Crystal record: MnMoSi2 (P21)

MnMoSi2 was built from MnMoGe2 (P21; itself made from MnGe by substitution) by replacing Ge by Si.

How was it computed?
The geometry is from PBE (GPAW, 500 eV cutoff) under symmetry constraints. Values from the machine-learned potential MACE-MPA-0 follow a separate relaxation.

Computing times, on virtual CPUs of a shared server
Method | k-points | One run
PBE (GPAW) | 7×7×7 | 2.2 min on 8 CPUs
MACE-MPA-0 | n/a | under 1 s on 1 CPU
One run is the wall time to compute the 8-atom cell from scratch, at fixed geometry with those k-points, plus any analysis of its bands, orbitals and charges, which differs between methods.

The density of states is a broadened average over interpolated bands, and can be 20% or more from the value at the Fermi level itself. The formation energy's elemental references include antiferromagnetic fcc Mn. Bulk MnMoSi2 was computed with parallel spins. At its relaxed geometry under PBE, one antiparallel start ends about 65 meV per magnetic atom higher, and no other order was tried.

Where are the atoms?
data_MnMoSi2
_symmetry_space_group_name_H-M 'P21'
_symmetry_Int_Tables_number 4
_cell_length_a 4.751
_cell_length_b 4.713
_cell_length_c 4.763
_cell_angle_alpha 90
_cell_angle_beta 90.7
_cell_angle_gamma 90
loop_
_atom_site_label
_atom_site_fract_x
_atom_site_fract_y
_atom_site_fract_z
Mn1 0.3892 0.6375 0.1392
Si1 0.4101 0.1511 0.3295
Si2 0.101 0.3462 0.8623
Mo1 0.1112 0.8652 0.6314

What does the calculation predict?
Property | PBE | MACE-MPA-0
Formation energy (eV/atom) | −0.345 | −0.407
Spin moment per atom (μB) | 0.42 | n/a
Volume per atom (Å³) | 13.33 | 13.56
Bulk modulus (GPa) | n/a | 159
Density of states at E_F (states/eV per atom) | 0.78 | n/a

It has no band gap in PBE, and the states at the Fermi level are mainly Mn d and Mo d.

What is known of its stability?
At 0 K, MACE-MPA-0 finds no imaginary vibration in a supercell of 64 atoms.